Relaxed structures: Al2O3

In Al2O3, every O atom was replaced by S or Se. Each began in the structure of Al2O3, and the atoms and the lattice relaxed within its symmetry.

Al2O3 (Pna21), relaxed in r2SCAN (VASP):
{"group": "Pna2_1", "cell": {"a": 4.834, "b": 8.307, "c": 8.931}, "sites": [["Al", "4a", 0.1735, 0.0304, 0.9955], ["Al", "4a", 0.1772, 0.3477, 0.1962], ["Al", "4a", 0.1839, 0.66, 0.0053], ["Al", "4a", 0.1865, 0.346, 0.7833], ["O", "4a", 0.019, 0.1685, 0.1366], ["O", "4a", 0.0205, 0.8244, 0.1244], ["O", "4a", 0.0215, 0.4879, 0.6308], ["O", "4a", 0.1565, 0.6685, 0.3695], ["O", "4a", 0.1567, 0.3387, 0.3952], ["O", "4a", 0.1569, 0.999, 0.4008]]}

Al2O3 (Pna21), relaxed in PBEsol (VASP):
{"group": "Pna2_1", "cell": {"a": 4.853, "b": 8.329, "c": 8.953}, "sites": [["Al", "4a", 0.1733, 0.0302, 0.9955], ["Al", "4a", 0.1783, 0.3483, 0.196], ["Al", "4a", 0.1836, 0.6602, 0.0052], ["Al", "4a", 0.1863, 0.3458, 0.7833], ["O", "4a", 0.0203, 0.8247, 0.1246], ["O", "4a", 0.0204, 0.1684, 0.1367], ["O", "4a", 0.022, 0.4875, 0.6308], ["O", "4a", 0.1566, 0.6683, 0.3694], ["O", "4a", 0.1571, 0.999, 0.4009], ["O", "4a", 0.1572, 0.3389, 0.3954]]}

Al2S3 (Pna21), relaxed in r2SCAN (VASP):
{"group": "Pna2_1", "cell": {"a": 6.136, "b": 10.475, "c": 11.359}, "sites": [["Al", "4a", 0.163, 0.3423, 0.1941], ["Al", "4a", 0.1643, 0.0154, 0.9956], ["Al", "4a", 0.171, 0.35, 0.7926], ["Al", "4a", 0.1786, 0.6652, 0.0074], ["S", "4a", 0.0063, 0.1631, 0.1333], ["S", "4a", 0.0239, 0.8317, 0.1217], ["S", "4a", 0.0251, 0.4842, 0.6327], ["S", "4a", 0.157, 0.3398, 0.3939], ["S", "4a", 0.1577, 0.0096, 0.3931], ["S", "4a", 0.1699, 0.6709, 0.3733]]}

Al2S3 (Pna21), relaxed in PBEsol (VASP):
{"group": "Pna2_1", "cell": {"a": 6.116, "b": 10.463, "c": 11.278}, "sites": [["Al", "4a", 0.1622, 0.3417, 0.1933], ["Al", "4a", 0.1647, 0.0158, 0.9936], ["Al", "4a", 0.1734, 0.3469, 0.7887], ["Al", "4a", 0.1777, 0.6638, 0.0082], ["S", "4a", 0.0081, 0.1605, 0.134], ["S", "4a", 0.0219, 0.8295, 0.1259], ["S", "4a", 0.0273, 0.4846, 0.6321], ["S", "4a", 0.1574, 0.0103, 0.3912], ["S", "4a", 0.1585, 0.3387, 0.3951], ["S", "4a", 0.1654, 0.6713, 0.3755]]}

Al2Se3 (Pna21), relaxed in r2SCAN (VASP):
{"group": "Pna2_1", "cell": {"a": 6.564, "b": 11.016, "c": 12.193}, "sites": [["Al", "4a", 0.133, 0.3546, 0.806], ["Al", "4a", 0.138, 0.0096, 0.9991], ["Al", "4a", 0.1529, 0.3445, 0.1947], ["Al", "4a", 0.1647, 0.6683, 0.0056], ["Se", "4a", 0.0007, 0.1659, 0.6138], ["Se", "4a", 0.0087, 0.8338, 0.6306], ["Se", "4a", 0.0365, 0.4797, 0.6342], ["Se", "4a", 0.1688, 0.3434, 0.3916], ["Se", "4a", 0.1732, 0.0134, 0.3882], ["Se", "4a", 0.2039, 0.6712, 0.374]]}

Al2Se3 (Pna21), relaxed in PBEsol (VASP):
{"group": "Pna2_1", "cell": {"a": 6.484, "b": 11.075, "c": 11.973}, "sites": [["Al", "4a", 0.1573, 0.3409, 0.1947], ["Al", "4a", 0.1616, 0.0114, 0.9961], ["Al", "4a", 0.1727, 0.35, 0.7945], ["Al", "4a", 0.1774, 0.6651, 0.0105], ["Se", "4a", 0.0021, 0.8354, 0.6268], ["Se", "4a", 0.0229, 0.8329, 0.1258], ["Se", "4a", 0.0297, 0.4834, 0.6333], ["Se", "4a", 0.1531, 0.0173, 0.3863], ["Se", "4a", 0.1566, 0.3383, 0.396], ["Se", "4a", 0.1718, 0.669, 0.3737]]}
